Relaxed structures: LuS

One point defect at a time was put into LuS: Lu vacancy; B interstitial. The perfect cell has 32 atoms. Its lattice was held, and the atoms relaxed.

A neutral Lu vacancy in LuS (Fm-3m), 32-atom cell, relaxed in PBE (VASP):
{"group": "Im-3m", "cell": {"a": 10.757}, "sites": [["Lu", "6b", 0, 0, 0.5], ["Lu", "24h", 0, 0.2499, 0.2499], ["S", "8c", 0.25, 0.25, 0.25], ["S", "12d", 0, 0.25, 0.5], ["S", "12e", 0, 0, 0.2483]]}

A neutral B interstitial in LuS (Fm-3m), 32-atom cell, relaxed in PBE (VASP):
{"group": "Fmm2", "cell": {"a": 10.757, "b": 15.213, "c": 15.213}, "sites": [["B", "4a", 0, 0, 0.2116], ["Lu", "8b", 0.25, 0.25, 0.2487], ["Lu", "8b", 0.25, 0.25, 0.4972], ["Lu", "8c", 0, 0.1213, 0.1197], ["Lu", "8c", 0, 0.1268, 0.8736], ["Lu", "8c", 0, 0.1271, 0.6258], ["Lu", "8c", 0, 0.1503, 0.3778], ["Lu", "8d", 0.2227, 0, 0.2467], ["Lu", "8d", 0.2495, 0, 0.9982], ["S", "4a", 0, 0, 0.3284], ["S", "4a", 0, 0, 0.5095], ["S", "4a", 0, 0, 0.7487], ["S", "4a", 0, 0, 0.9923], ["S", "8c", 0, 0.245, 0.0054], ["S", "8c", 0, 0.248, 0.7447], ["S", "16e", 0.2483, 0.1254, 0.6228], ["S", "16e", 0.2498, 0.1251, 0.8732]]}
